BiPSeTe2 (R3m)

BiPSeTe2 was derived from BiSbSeTe2 (R3m; itself made from Bi2Te3 by substitution) by replacing Sb by P.

Method
The geometry is from PBE+D3(BJ) (VASP, 450 eV cutoff) under symmetry constraints. Values from the machine-learned potential PET-OMat-S+D3(BJ) follow a separate relaxation.

Computing times, on virtual CPUs of a shared server
Method | k-points | One run
PBE+D3(BJ) (VASP) | 7×7×7 | 63 s on 1 CPU
HSE06 (VASP) | 4×4×4 | 5.9 min on 2 CPUs
PET-OMat-S+D3(BJ) | n/a | under 1 s on 1 CPU
One run is the wall time to compute the 5-atom cell from scratch, at fixed geometry with those k-points, plus any analysis of its bands, orbitals and charges, which differs between methods.

A machine-learned potential finds that this structure, once disturbed, distorts and gains at least 10 meV per atom. The formation energy's elemental references include orthorhombic P.

Structure
The crystal is trigonal (R3m). Its primitive cell in fractional coordinates:
a, b, c = 4.048, 4.048, 9.812 Å; α, β, γ = 101.9°, 101.9°, 60°
Se 0.009 0.009 0.0271
P 0.3954 0.3954 0.1863
Te 0.2079 0.2079 0.6236
Te 0.7791 0.7791 0.3373
Bi 0.6086 0.6086 0.8257

Bi has 3 Se at 3.02 and 3 Te at 3.03 Å.

Properties
Formation energy (eV/atom): PBE+D3(BJ) gives −0.058, PET-OMat-S+D3(BJ) gives −0.056
Volume per atom (Å³): PBE+D3(BJ) gives 27.04, PET-OMat-S+D3(BJ) gives 27.24
Bulk modulus (GPa): PBE+D3(BJ) gives 43, PET-OMat-S+D3(BJ) gives 45
Shear modulus (GPa): PBE+D3(BJ) gives 29, PET-OMat-S+D3(BJ) gives 23
Highest TO phonon at Γ (cm⁻¹): PBE+D3(BJ) gives 263, PET-OMat-S+D3(BJ) gives 292

Local-orbital optB88-vdW in the program CP2K disagrees on the volume per atom, giving 29.97 Å³.

Stability
At 0 K, PBE+D3(BJ) finds no imaginary vibration at the zone centre, though local-orbital optB88-vdW in the program CP2K finds a vibration that is very soft or unstable.